Rb2LaBiSe4 (P2/m)

The starting structure is a calculated one from the Alexandria database (agm004821726).

Method
r2SCAN: meta-GGA DFT (our DFT code), gave the structure
G0W0@HSE06: many-body GW (VASP), at the r2SCAN geometry
PBEsol: plane-wave DFT (our DFT code), relaxed for itself
PET-MAD-S 1.6: machine-learned potential, relaxed for itself

Computing times, on virtual CPUs of a shared AMD EPYC server
Method | k-points | One run
r2SCAN (our DFT code) | 4×6×4 | 79 s on 1 CPU
PBEsol (our DFT code) | 4×6×4 | 41 s on 1 CPU
r2SCAN+D3(BJ)-ATM (our DFT code) | 4×6×4 | 43 s on 1 CPU
HSE06 (our DFT code) | 2×4×2 | 80 s on 1 CPU
DD-RSH-CAM (our DFT code) | 2×4×2 | 1.7 min on 1 CPU
G0W0@HSE06 (VASP) | 2×4×2 | not given
evGW0@r2SCAN (VASP) | 2×4×2 | not given
PET-MAD-S 1.6 | n/a | under 1 s on 1 CPU
One run is the wall time to compute the 8-atom cell from scratch, at fixed geometry with those k-points, plus any analysis of its bands, orbitals and charges, which differs between methods. One run of DD-RSH-CAM (our DFT code) leaves out the run for its permittivity.

The G0W0@HSE06 gap is rough, as its basis and k-mesh aren't fully converged. Spin-orbit coupling is left out of the properties listed below, though the crystal holds Bi.

Structure
The crystal is monoclinic, P2/m (No. 10), with a = 7.603 Å, b = 4.397 Å, c = 8.364 Å, β = 107.7°. Its sites are Se 2m (0.239, 0, 0.704), 2n (0.270, 1/2, 0.297); Rb 1a (0, 0, 0), 1e (1/2, 1/2, 0); La 1f (0, 1/2, 1/2); Bi 1g (1/2, 0, 1/2). Rb has 6 Se at 3.45 to 3.49 Å; La has 6 Se at 3.03 Å; Bi has 6 Se at 2.99 to 3.00 Å.

Properties
Band gap (eV): r2SCAN gives 2.08, G0W0@HSE06 gives 2.82, PBEsol gives 1.76
Formation energy (eV/atom): r2SCAN gives −1.499, PBEsol gives −1.279, PET-MAD-S 1.6 gives −1.504
Volume per atom (Å³): r2SCAN gives 33.31, PBEsol gives 32.17, PET-MAD-S 1.6 gives 33.25
Mean static permittivity: PBEsol gives 22.5
Bulk modulus (GPa): PBEsol gives 35, PET-MAD-S 1.6 gives 33
Harmonic-mean hole mass (m_e): r2SCAN gives 0.68, PBEsol gives 0.60

In r2SCAN the gap is indirect; the valence edge is mainly Se p. The self-consistent evGW0@r2SCAN in the program VASP gives a band gap of 2.80 eV.

Stability
At 0 K, r2SCAN finds no imaginary vibration at the zone centre.